Relaxed structures: Mg2Ni

The crystal structure of Mg2Ni was changed from P6222 to Ibam or Fm-3m. The composition was held, and the atoms and the lattice relaxed within each structure's symmetry.

Mg2Ni (Fm-3m), relaxed in LDA (VASP):
{"group": "Fm-3m", "cell": {"a": 5.992}, "sites": [["Mg", "8c", 0.25, 0.25, 0.25], ["Ni", "4a", 0, 0, 0]]}
